Ba2InO4 (I4/mmm)

The starting structure is a calculated one from the Alexandria database (agm001074173).

Structure relaxed by r2SCAN in our DFT code. Relaxed separately: the hybrid HSE06 (our DFT code) and PBEsol (our DFT code).

Computing times, on virtual CPUs of a shared AMD EPYC server
Method | k-points | One run
r2SCAN (our DFT code) | 9×9×9 | 77 s on 1 CPU
PBEsol (our DFT code) | 9×9×9 | 81 s on 1 CPU
r2SCAN+SOC (our DFT code) | 9×9×9 | 2.1 min on 1 CPU
HSE06 (our DFT code) | 7×7×7 | 65 s on 4 CPUs
HSEsol (our DFT code) | 7×7×7 | 44 s on 4 CPUs
One run is the wall time to compute the 7-atom cell from scratch, at fixed geometry with those k-points, plus any analysis of its bands, orbitals and charges, which differs between methods.

HSE06 tends to make a metal's bands too wide and its moments too large, so a GGA is often nearer to measurement. The density of states is a broadened average over interpolated bands, and can be 20% or more from the value at the Fermi level itself.

The crystal is tetragonal (I4/mmm). Its primitive cell in extended XYZ format, in Å:
7
Lattice="0 -4.2228 0 -4.2228 0 0 2.1114 -2.1114 -6.6341" pbc="T T T"
O 0 -2.111 0
O -2.111 0 0
O -2.111 -2.111 -4.481
O 0 -4.223 -2.153
In 0 0 0
Ba -2.111 -2.111 -1.908
Ba 0 -4.223 -4.726

Property | Method and value
Formation energy (eV/atom) | r2SCAN gives −2.264, HSE06 gives −1.969, PBEsol gives −2.103
Volume per atom (Å³) | r2SCAN gives 16.90, HSE06 gives 16.79, PBEsol gives 16.57
Bulk modulus (GPa) | PBEsol gives 94
Density of states at E_F (states/eV per atom) | r2SCAN gives 1.02, HSE06 gives 0.42, PBEsol gives 1.06
Shear modulus (GPa) | PBEsol gives 44
Debye temperature from elasticity (K) | PBEsol gives 338

It has no band gap in r2SCAN, and the states at the Fermi level are mainly O p. It has none in HSE06 or HSEsol either. In Quantum ESPRESSO, PBEsol gives a density of states at E_F of 1.18 states/eV per atom (while in our DFT code it gives 1.06 states/eV per atom). VdW-DF2 in the program VASP disagrees on the density of states at E_F, giving 1.58 states/eV per atom. Local-orbital AM05 in the program SIESTA disagrees on the density of states at E_F, giving 1.38 states/eV per atom.

At 0 K, r2SCAN finds no imaginary vibration in a supercell of 189 atoms.